Relaxed structures: TiNbO4

In TiNbO4, a fraction x of the Ti atoms was replaced by Al. Every composition used one cell of 12 atoms with 2 of these sites, and the atoms and the lattice relaxed.

TiNbO4 (started in I-4m2), spin-polarized, relaxed in TM (VASP):
{"group": "F222", "cell": {"a": 5.559, "b": 5.561, "c": 9.608}, "sites": [["Nb", "4a", 0, 0, 0], ["O", "8g", 0, 0, 0.2101], ["O", "8h", 0.25, 0.25, 0.5393], ["Ti", "4d", 0.25, 0.25, 0.75]]}

TiNbO4 (started in I-4m2), spin-polarized, relaxed in vdW-DF2 (SIESTA):
{"group": "F222", "cell": {"a": 5.632, "b": 5.635, "c": 10.008}, "sites": [["Nb", "4a", 0, 0, 0], ["O", "8g", 0, 0, 0.2061], ["O", "8h", 0.25, 0.25, 0.543], ["Ti", "4d", 0.25, 0.25, 0.75]]}

TiAlNb2O8 (C222), relaxed in PBEsol (our DFT code) (doubtful: it relaxed to a cell whose proportions differ from the given one's by over 8%):
{"group": "C222", "cell": {"a": 5.427, "b": 9.597, "c": 5.426}, "sites": [["Al", "2a", 0, 0, 0], ["Nb", "4k", 0.25, 0.25, 0.7537], ["O", "4g", 0, 0.1995, 0], ["O", "4h", 0, 0.2941, 0.5], ["O", "8l", 0.2491, 0.0395, 0.7528], ["Ti", "2c", 0, 0.5, 0.5]]}

TiAlNb2O8 (C222), relaxed in TM (VASP):
{"group": "C222", "cell": {"a": 5.459, "b": 9.575, "c": 5.458}, "sites": [["Al", "2a", 0, 0, 0], ["Nb", "4k", 0.25, 0.25, 0.7545], ["O", "4g", 0, 0.1994, 0], ["O", "4h", 0, 0.2929, 0.5], ["O", "8l", 0.248, 0.0378, 0.7541], ["Ti", "2c", 0, 0.5, 0.5]]}

TiAlNb2O8 (C222), relaxed in HSE06 (our DFT code):
{"group": "C222", "cell": {"a": 5.41, "b": 9.631, "c": 5.406}, "sites": [["Al", "2a", 0, 0, 0], ["Nb", "4k", 0.25, 0.25, 0.7544], ["O", "4g", 0, 0.198, 0], ["O", "4h", 0, 0.2961, 0.5], ["O", "8l", 0.2499, 0.0404, 0.7519], ["Ti", "2c", 0, 0.5, 0.5]]}

TiAlNb2O8 (C222), relaxed in vdW-DF2 (SIESTA):
{"group": "C222", "cell": {"a": 5.55, "b": 9.935, "c": 5.552}, "sites": [["Al", "2a", 0, 0, 0], ["Nb", "4k", 0.25, 0.25, 0.7538], ["O", "4g", 0, 0.1985, 0], ["O", "4h", 0, 0.2958, 0.5], ["O", "8l", 0.2494, 0.0415, 0.7524], ["Ti", "2c", 0, 0.5, 0.5]]}
